Relaxed structures: WMoO4

Films of WMoO4 with (100) faces were cut to different thicknesses. Each has the bulk's composition, and bare surfaces. Indices refer to the conventional cell of the ordered crystal (Cmmm). On the tetragonal axes of the simpler crystal in which Mo and W aren't told apart, (100) is of the type {110}. The in-plane lattice was held at the bulk's, and all atoms relaxed.

The (100) surface of WMoO4 (Cmmm), 3.5 Å film, relaxed in PBEsol (Quantum ESPRESSO):
6
Lattice="6.99 0 0 0 2.6856 0 0 0 16.0683" pbc="T T F"
O 3.495 0 6.689
W 0 0 8.034
O 1.468 1.343 8.034
Mo 3.495 1.343 8.034
O 5.522 1.343 8.034
O 3.495 0 9.38

The (100) surface of WMoO4 (Cmmm), 7.0 Å film, relaxed in PBEsol (Quantum ESPRESSO):
12
Lattice="6.99 0 0 0 2.6856 0 0 0 19.5521" pbc="T T F"
O 3.495 0 6.29
Mo 3.495 1.343 7.656
O 1.419 1.343 7.924
O 5.571 1.343 7.924
W 0 0 8.407
O 3.495 0 9.313
O 0 0 10.239
W 3.495 0 11.145
O 2.076 1.343 11.628
O 4.914 1.343 11.628
Mo 0 1.343 11.896
O 0 0 13.262

The (100) surface of WMoO4 (Cmmm), 10.5 Å film, relaxed in PBEsol (Quantum ESPRESSO):
18
Lattice="6.99 0 0 0 2.6856 0 0 0 23.0359" pbc="T T F"
O 3.495 0 6.544
O 1.476 1.343 7.897
Mo 3.495 1.343 7.92
O 5.514 1.343 7.897
W 0 0 8.168
O 3.495 0 9.534
O 0 0 10
W 3.495 0 11.518
Mo 0 1.343 11.518
O 1.976 1.343 11.518
O 5.014 1.343 11.518
O 0 0 13.036
O 3.495 0 13.502
W 0 0 14.868
O 1.476 1.343 15.139
Mo 3.495 1.343 15.116
O 5.514 1.343 15.139
O 3.495 0 16.492

The (100) surface of WMoO4 (Cmmm), 13.9 Å film, relaxed in PBEsol (Quantum ESPRESSO):
24
Lattice="6.99 0 0 0 2.6856 0 0 0 26.5197" pbc="T T F"
O 3.495 0 6.379
Mo 3.495 1.343 7.748
O 1.431 1.343 7.874
O 5.559 1.343 7.874
W 0 0 8.305
O 3.495 0 9.379
O 0 0 10.122
W 3.495 0 11.294
O 1.977 1.343 11.465
O 5.013 1.343 11.465
Mo 0 1.343 11.729
O 0 0 13.208
O 3.495 0 13.312
Mo 3.495 1.343 14.791
O 1.518 1.343 15.054
O 5.472 1.343 15.054
W 0 0 15.226
O 3.495 0 16.398
O 0 0 17.141
W 3.495 0 18.215
O 2.064 1.343 18.645
O 4.926 1.343 18.645
Mo 0 1.343 18.772
O 0 0 20.141
